Relaxed structures: MoTe2

A uniaxial stress strained a sheet of MoTe2 in its plane, at right angles to a shortest lattice vector. Positive strain is tensile. The atoms and the rest of the lattice relaxed, so that the only stress is the imposed one.

A sheet of MoTe2, relaxed in r2SCAN (GPAW):
3
Lattice="0 3.5541 0 -3.0779 -1.7771 0 0 0 16.6341" pbc="T T F"
Te -1.026 1.777 6.53
Mo -2.052 0 8.317
Te -1.026 1.777 10.104

A sheet of MoTe2, relaxed in LDA (CP2K):
3
Lattice="0 3.5081 0 -3.0381 -1.7541 0 0 0 16.6341" pbc="T T F"
Te -1.013 1.754 6.523
Mo -2.025 0 8.317
Te -1.013 1.754 10.111

A sheet of MoTe2, -1.6% uniaxial strain in its plane, at right angles to a shortest lattice vector, relaxed in PBEsol (VASP):
3
Lattice="0 3.5034 0 -2.9746 -1.7517 0 0 0 16.6341" pbc="T T F"
Te -0.995 1.752 6.503
Mo -1.976 0 8.317
Te -0.995 1.752 10.131

A sheet of MoTe2, -1.6% uniaxial strain in its plane, at right angles to a shortest lattice vector, relaxed in r2SCAN (GPAW):
3
Lattice="0 3.5691 0 -3.0288 -1.7846 0 0 0 16.6341" pbc="T T F"
Te -1.013 1.785 6.522
Mo -2.013 0 8.317
Te -1.013 1.785 10.112

A sheet of MoTe2, -1.6% uniaxial strain in its plane, at right angles to a shortest lattice vector, relaxed in LDA (CP2K):
3
Lattice="0 3.5227 0 -2.9895 -1.7613 0 0 0 16.6341" pbc="T T F"
Te -1 1.761 6.515
Mo -1.986 0 8.317
Te -1 1.761 10.119

A sheet of MoTe2, -0.8% uniaxial strain in its plane, at right angles to a shortest lattice vector, relaxed in PBEsol (VASP):
3
Lattice="0 3.4967 0 -2.9987 -1.7484 0 0 0 16.6341" pbc="T T F"
Te -1.001 1.748 6.507
Mo -1.996 0 8.317
Te -1.001 1.748 10.127

A sheet of MoTe2, -0.8% uniaxial strain in its plane, at right angles to a shortest lattice vector, relaxed in r2SCAN (GPAW):
3
Lattice="0 3.5614 0 -3.0534 -1.7807 0 0 0 16.6341" pbc="T T F"
Te -1.019 1.781 6.526
Mo -2.033 0 8.317
Te -1.019 1.781 10.108

A sheet of MoTe2, -0.8% uniaxial strain in its plane, at right angles to a shortest lattice vector, relaxed in LDA (CP2K):
3
Lattice="0 3.5152 0 -3.0138 -1.7576 0 0 0 16.6341" pbc="T T F"
Te -1.006 1.758 6.519
Mo -2.006 0 8.317
Te -1.006 1.758 10.115

A sheet of MoTe2, +0.8% uniaxial strain in its plane, at right angles to a shortest lattice vector, relaxed in PBEsol (VASP):
3
Lattice="0 3.4848 0 -3.0471 -1.7424 0 0 0 16.6341" pbc="T T F"
Te -1.014 1.742 6.516
Mo -2.035 0 8.317
Te -1.014 1.742 10.118

A sheet of MoTe2, +0.8% uniaxial strain in its plane, at right angles to a shortest lattice vector, relaxed in r2SCAN (GPAW):
3
Lattice="0 3.5473 0 -3.1027 -1.7737 0 0 0 16.6341" pbc="T T F"
Te -1.033 1.774 6.534
Mo -2.071 0 8.317
Te -1.033 1.774 10.1

A sheet of MoTe2, +0.8% uniaxial strain in its plane, at right angles to a shortest lattice vector, relaxed in LDA (CP2K):
3
Lattice="0 3.5015 0 -3.0624 -1.7507 0 0 0 16.6341" pbc="T T F"
Te -1.019 1.751 6.527
Mo -2.045 0 8.317
Te -1.019 1.751 10.107

A sheet of MoTe2, +1.6% uniaxial strain in its plane, at right angles to a shortest lattice vector, relaxed in PBEsol (VASP):
3
Lattice="0 3.4794 0 -3.0713 -1.7397 0 0 0 16.6341" pbc="T T F"
Te -1.021 1.74 6.52
Mo -2.054 0 8.317
Te -1.021 1.74 10.114

A sheet of MoTe2, +1.6% uniaxial strain in its plane, at right angles to a shortest lattice vector, relaxed in PBE (GPAW):
3
Lattice="0 3.5326 0 -3.1191 -1.7663 0 0 0 16.6341" pbc="T T F"
Te -1.037 1.766 6.519
Mo -2.085 0 8.317
Te -1.037 1.766 10.115

A sheet of MoTe2, +1.6% uniaxial strain in its plane, at right angles to a shortest lattice vector, relaxed in r2SCAN (GPAW):
3
Lattice="0 3.5409 0 -3.1273 -1.7705 0 0 0 16.6341" pbc="T T F"
Te -1.04 1.77 6.538
Mo -2.09 0 8.317
Te -1.04 1.77 10.097

A sheet of MoTe2, +1.6% uniaxial strain in its plane, at right angles to a shortest lattice vector, relaxed in LDA (CP2K):
3
Lattice="0 3.4957 0 -3.0867 -1.7478 0 0 0 16.6341" pbc="T T F"
Te -1.026 1.748 6.531
Mo -2.064 0 8.317
Te -1.026 1.748 10.103

A sheet of MoTe2, +1.6% uniaxial strain in its plane, at right angles to a shortest lattice vector, other dimensions held, relaxed in PBEsol (VASP):
3
Lattice="0 3.4906 0 -3.0713 -1.7453 0 0 0 16.6341" pbc="T T F"
Te -1.021 1.745 6.522
Mo -2.053 0 8.317
Te -1.021 1.745 10.112

A sheet of MoTe2, +1.6% uniaxial strain in its plane, at right angles to a shortest lattice vector, other dimensions held, relaxed in r2SCAN (GPAW):
3
Lattice="0 3.5542 0 -3.1273 -1.7771 0 0 0 16.6341" pbc="T T F"
Te -1.04 1.777 6.54
Mo -2.089 0 8.317
Te -1.04 1.777 10.094

A sheet of MoTe2, +1.6% uniaxial strain in its plane, at right angles to a shortest lattice vector, other dimensions held, relaxed in LDA (CP2K):
3
Lattice="0 3.5081 0 -3.0867 -1.7541 0 0 0 16.6341" pbc="T T F"
Te -1.026 1.754 6.533
Mo -2.063 0 8.317
Te -1.026 1.754 10.101
